Relaxed structures from a DFT study of W on C's site in SiC (F-43m); W relaxed off the site, like an interstitial beside a vacancy

They can include metastable forms, forms that only their symmetry keeps from distorting, and reference structures, such as a clean host or a free molecule. Many lattices were held, and may come from another functional.

A supercell with the defect (31 C, 32 Si and 1 W atoms, charge +4), relaxed in r2SCAN:
64
Lattice="0 8.7081 0 -8.7081 0 0 0 0 8.7081" pbc="T T T"
C -3.252 1.075 1.074
C -5.439 3.27 1.1
C -1.171 3.318 1.054
C -3.274 5.435 1.075
C -7.635 5.457 1.074
C -5.391 7.539 1.054
C -1.073 7.636 1.106
W -6.771 1.938 1.938
Si -4.19 2.186 2.186
Si -0.354 2.207 2.207
Si -2.207 4.394 2.175
Si -6.523 4.519 2.186
Si -4.315 6.502 2.175
Si -0.033 6.51 2.18
Si -6.502 8.355 2.207
Si -2.199 8.676 2.18
C -5.439 1.101 3.27
C -1.171 1.054 3.318
C -7.608 3.27 3.27
C -3.247 3.288 3.287
C -1.107 5.44 3.26
C -5.422 5.462 3.287
C -7.655 7.539 3.318
C -3.27 7.602 3.26
Si -2.207 2.175 4.394
Si -4.34 4.369 4.369
Si -0.061 4.378 4.378
Si -6.534 6.502 4.394
Si -2.178 6.532 4.369
Si -4.331 8.648 4.378
Si -0.015 8.694 4.366
Si -6.523 2.186 4.519
C -3.274 1.075 5.435
C -1.107 3.26 5.439
C -7.634 5.435 5.435
C -3.262 5.447 5.447
C -5.449 7.602 5.439
C -1.089 7.621 5.449
C -7.635 1.075 5.457
C -5.422 3.288 5.462
Si -4.315 2.175 6.502
Si -0.033 2.18 6.51
Si -6.534 4.394 6.502
Si -2.178 4.369 6.531
Si -4.34 6.532 6.531
Si -0.014 6.536 6.536
Si -6.529 8.676 6.51
Si -2.173 8.695 6.536
C -5.391 1.054 7.538
C -7.655 3.318 7.538
C -1.073 1.106 7.636
C -3.27 3.26 7.602
C -5.449 5.44 7.602
C -1.089 5.449 7.62
C -7.603 7.636 7.636
C -3.26 7.621 7.62
Si -6.502 2.207 8.355
Si -4.331 4.378 8.648
Si -2.199 2.18 8.676
Si -0.015 4.366 8.694
Si -6.529 6.51 8.676
Si -2.173 6.536 8.694
Si -4.343 8.694 8.694
Si -0.017 8.692 8.692

A supercell with the defect (107 C, 108 Si and 1 W atoms, charge +4), relaxed in r2SCAN:
216
Lattice="0 13.0622 0 -13.0622 0 0 0 0 13.0622" pbc="T T T"
C -7.596 1.074 1.073
C -3.274 1.087 1.086
C -9.788 3.274 1.105
C -5.444 3.266 1.082
C -1.178 3.327 1.058
C -7.629 5.432 1.084
C -11.988 5.466 1.073
C -3.291 5.463 1.079
C -9.795 7.618 1.082
C -5.444 7.618 1.082
C -1.098 7.623 1.083
C -11.975 9.787 1.086
C -7.599 9.771 1.079
C -3.262 9.8 1.088
C -9.735 11.884 1.058
C -5.439 11.964 1.083
C -1.07 11.992 1.115
W -11.119 1.942 1.942
Si -8.525 2.187 2.186
Si -4.363 2.178 2.177
Si -0.359 2.212 2.21
Si -6.506 4.374 2.167
Si -2.242 4.401 2.183
Si -10.875 4.537 2.186
Si -4.364 6.545 2.174
Si -8.688 6.556 2.167
Si -0.022 6.557 2.178
Si -10.884 8.699 2.177
Si -6.517 8.697 2.174
Si -2.19 8.703 2.176
Si -8.661 10.82 2.183
Si -0.023 10.835 2.182
Si -4.359 10.872 2.176
Si -10.85 12.703 2.21
Si -6.505 13.04 2.178
Si -2.227 13.039 2.182
C -9.787 1.103 3.274
C -5.444 1.083 3.266
C -1.177 1.058 3.326
C -11.959 3.275 3.274
C -7.587 3.289 3.288
C -3.282 3.27 3.27
C -5.444 5.45 3.265
C -1.103 5.448 3.256
C -9.773 5.475 3.288
C -11.979 7.618 3.266
C -7.612 7.618 3.265
C -3.273 7.619 3.264
C -9.792 9.78 3.27
C -5.443 9.789 3.264
C -1.103 9.781 3.271
C -12.004 11.885 3.326
C -7.614 11.959 3.256
C -3.281 11.958 3.271
Si -6.506 2.168 4.373
Si -2.242 2.183 4.4
Si -8.689 4.373 4.372
Si -4.366 4.362 4.362
Si -0.068 4.388 4.388
Si -6.525 6.537 4.358
Si -2.196 6.543 4.363
Si -10.894 6.556 4.373
Si -8.7 8.696 4.362
Si -4.356 8.706 4.36
Si -0.01 8.7 4.363
Si -10.878 10.82 4.4
Si -6.519 10.866 4.363
Si -2.188 10.874 4.361
Si -8.674 12.994 4.388
Si -0.02 13.042 4.377
Si -4.362 13.051 4.363
Si -10.876 2.186 4.536
C -7.629 1.084 5.433
C -5.444 3.265 5.449
C -1.103 3.257 5.448
C -11.978 5.433 5.433
C -7.615 5.447 5.446
C -3.273 5.443 5.443
C -9.797 7.618 5.449
C -5.443 7.619 5.443
C -1.097 7.616 5.444
C -7.619 9.789 5.443
C -3.269 9.793 5.446
C -9.805 11.959 5.448
C -5.445 11.965 5.444
C -1.096 11.966 5.449
C -11.989 1.073 5.466
C -3.291 1.08 5.463
C -9.774 3.288 5.474
C -11.982 9.771 5.463
Si -4.364 2.175 6.544
Si -6.525 4.359 6.536
Si -2.196 4.364 6.542
Si -8.703 6.536 6.536
Si -4.358 6.536 6.535
Si -0.016 6.538 6.537
Si -10.887 8.698 6.544
Si -6.526 8.704 6.535
Si -2.184 8.708 6.537
Si -8.698 10.866 6.542
Si -4.354 10.878 6.537
Si -0.007 10.873 6.54
Si -6.524 13.046 6.537
Si -2.189 13.055 6.54
Si -8.688 2.168 6.555
Si -0.023 2.179 6.557
Si -10.894 4.374 6.555
Si -10.883 13.039 6.557
C -9.796 1.083 7.618
C -5.444 1.083 7.618
C -1.098 1.084 7.622
C -11.979 3.266 7.618
C -7.612 3.265 7.618
C -3.273 3.264 7.619
C -9.797 5.45 7.618
C -5.443 5.444 7.618
C -1.097 5.444 7.616
C -11.979 7.618 7.618
C -7.618 7.619 7.618
C -3.268 7.62 7.62
C -9.798 9.789 7.619
C -5.442 9.794 7.62
C -1.093 9.795 7.624
C -11.978 11.964 7.622
C -7.618 11.965 7.616
C -3.267 11.969 7.624
Si -10.884 2.178 8.698
Si -6.517 2.175 8.697
Si -2.19 2.178 8.702
Si -8.699 4.362 8.694
Si -4.356 4.36 8.705
Si -0.01 4.364 8.699
Si -10.886 6.545 8.697
Si -6.526 6.536 8.703
Si -2.184 6.538 8.707
Si -8.702 8.706 8.705
Si -4.354 8.708 8.708
Si -0.008 8.709 8.708
Si -10.884 10.872 8.702
Si -6.524 10.878 8.707
Si -2.181 10.881 8.71
Si -8.698 13.052 8.699
Si -4.353 13.054 8.708
Si -0.007 13.055 8.702
C -11.975 1.087 9.787
C -7.599 1.08 9.771
C -3.262 1.089 9.8
C -9.792 3.27 9.78
C -5.443 3.265 9.788
C -1.103 3.272 9.781
C -7.619 5.443 9.788
C -3.269 5.446 9.793
C -11.982 5.463 9.771
C -9.797 7.619 9.788
C -5.442 7.62 9.793
C -1.093 7.624 9.795
C -11.973 9.8 9.8
C -7.616 9.793 9.793
C -3.264 9.797 9.797
C -9.79 11.959 9.781
C -5.438 11.969 9.795
C -1.085 11.977 9.802
Si -8.661 2.184 10.819
Si -0.023 2.183 10.834
Si -10.878 4.401 10.819
Si -10.879 13.039 10.834
Si -4.359 2.178 10.871
Si -6.519 4.364 10.865
Si -2.188 4.362 10.873
Si -8.698 6.543 10.865
Si -4.354 6.538 10.877
Si -0.007 6.541 10.872
Si -10.884 8.703 10.871
Si -6.524 8.708 10.877
Si -2.181 8.711 10.88
Si -8.7 10.874 10.873
Si -4.351 10.881 10.88
Si -0.008 10.881 10.88
Si -6.521 13.055 10.872
Si -2.181 13.054 10.88
C -9.736 1.059 11.884
C -12.003 3.326 11.884
C -5.439 1.084 11.964
C -1.07 1.115 11.991
C -7.615 3.257 11.958
C -3.28 3.272 11.958
C -9.805 5.447 11.958
C -5.446 5.444 11.965
C -1.096 5.449 11.965
C -11.978 7.623 11.964
C -7.618 7.616 11.965
C -3.267 7.624 11.968
C -9.79 9.782 11.958
C -5.438 9.795 11.968
C -1.085 9.803 11.977
C -11.947 11.992 11.991
C -7.613 11.966 11.965
C -3.259 11.977 11.977
Si -10.853 2.209 12.702
Si -6.505 2.18 13.038
Si -2.227 2.183 13.038
Si -8.675 4.387 12.994
Si -0.019 4.378 13.042
Si -6.525 6.537 13.045
Si -10.882 6.557 13.038
Si -10.879 10.835 13.038
Si -8.684 13.043 13.042
Si -0.032 13.03 13.029
Si -4.362 4.364 13.05
Si -2.189 6.541 13.054
Si -8.698 8.7 13.05
Si -4.353 8.709 13.054
Si -0.007 8.702 13.054
Si -6.521 10.873 13.054
Si -2.181 10.881 13.054
Si -4.359 13.055 13.054

A supercell with the defect (31 C, 32 Si and 1 W atoms, charge +4), relaxed in HSE06 with r2SCAN's correction to the forces for the k-mesh:
64
Lattice="0 8.6873 0 -8.6873 0 0 0 0 8.6873" pbc="T T T"
C -1.17 3.305 1.047
C -5.381 7.516 1.047
C -3.246 1.067 1.067
C -5.431 3.255 1.09
C -7.619 5.441 1.067
C -3.269 5.417 1.067
C -1.072 7.615 1.1
W -6.745 1.942 1.94
Si -4.174 2.179 2.176
Si -0.35 2.193 2.189
Si -2.201 4.381 2.163
Si -6.507 4.512 2.176
Si -4.305 6.485 2.163
Si -0.033 6.492 2.17
Si -6.493 8.337 2.189
Si -2.194 8.653 2.17
C -1.107 5.422 3.248
C -3.264 7.579 3.248
C -1.17 1.047 3.306
C -5.431 1.091 3.256
C -7.596 3.255 3.256
C -3.24 3.277 3.277
C -5.409 5.446 3.277
C -7.639 7.517 3.306
Si -0.015 8.672 4.348
Si -2.202 2.167 4.377
Si -4.329 4.357 4.354
Si -0.063 4.364 4.36
Si -6.52 6.485 4.377
Si -2.172 6.514 4.352
Si -4.322 8.623 4.36
Si -6.506 2.18 4.508
C -7.619 1.067 5.44
C -3.269 1.067 5.417
C -1.107 3.247 5.422
C -5.409 3.277 5.446
C -7.619 5.417 5.417
C -3.256 5.431 5.431
C -5.439 7.579 5.422
C -1.087 7.599 5.432
Si -4.305 2.167 6.481
Si -0.033 2.174 6.489
Si -6.52 4.382 6.481
Si -2.172 4.356 6.51
Si -4.33 6.514 6.51
Si -0.014 6.518 6.514
Si -6.513 8.654 6.489
Si -2.169 8.672 6.514
C -5.381 1.047 7.516
C -7.639 3.306 7.516
C -1.071 1.1 7.615
C -3.264 3.248 7.579
C -5.439 5.422 7.579
C -1.088 5.432 7.599
C -7.587 7.615 7.615
C -3.254 7.599 7.599
Si -6.492 2.194 8.332
Si -2.194 2.173 8.65
Si -4.322 4.364 8.62
Si -6.513 6.492 8.65
Si -0.015 4.352 8.668
Si -2.169 6.517 8.669
Si -4.335 8.671 8.668
Si -0.024 8.663 8.659

A supercell with the defect (31 C, 32 Si and 1 W atoms, charge +4), relaxed in PBEsol with r2SCAN's correction to the forces for the k-mesh:
64
Lattice="0 8.7165 0 -8.7165 0 0 0 0 8.7165" pbc="T T T"
C -1.177 3.32 1.048
C -5.395 7.539 1.048
C -3.256 1.07 1.069
C -5.45 3.266 1.093
C -3.279 5.436 1.069
C -7.646 5.459 1.069
C -1.073 7.643 1.103
W -6.773 1.942 1.944
Si -4.193 2.184 2.181
Si -0.357 2.198 2.195
Si -2.21 4.396 2.17
Si -6.531 4.522 2.181
Si -4.319 6.505 2.17
Si -0.034 6.514 2.176
Si -6.517 8.358 2.195
Si -2.201 8.681 2.176
C -1.177 1.048 3.321
C -5.449 1.094 3.266
C -7.621 3.267 3.266
C -3.253 3.287 3.287
C -1.112 5.44 3.259
C -5.428 5.463 3.287
C -7.668 7.538 3.321
C -3.275 7.604 3.259
Si -2.211 2.174 4.392
Si -4.344 4.372 4.367
Si -0.063 4.378 4.375
Si -6.541 6.505 4.392
Si -2.179 6.536 4.368
Si -4.338 8.652 4.375
Si -0.015 8.7 4.363
Si -6.531 2.184 4.519
C -3.279 1.069 5.436
C -1.112 3.259 5.441
C -7.646 5.436 5.436
C -3.267 5.449 5.448
C -5.457 7.603 5.441
C -7.646 1.069 5.459
C -5.428 3.288 5.463
C -1.091 7.624 5.452
Si -4.319 2.174 6.501
Si -0.034 2.18 6.511
Si -6.541 4.396 6.501
Si -2.179 4.372 6.533
Si -4.344 6.537 6.533
Si -0.013 6.544 6.54
Si -6.536 8.681 6.511
Si -2.172 8.702 6.54
C -5.395 1.049 7.538
C -7.667 3.32 7.538
C -1.072 1.103 7.643
C -3.275 3.259 7.603
C -5.456 5.441 7.603
C -1.091 5.452 7.624
C -7.612 7.643 7.643
C -3.264 7.624 7.624
Si -6.514 2.201 8.355
Si -4.338 4.377 8.648
Si -8.715 0 8.713
Si -2.201 2.18 8.677
Si -0.015 4.367 8.696
Si -6.535 6.514 8.677
Si -2.172 6.544 8.698
Si -4.349 8.7 8.696
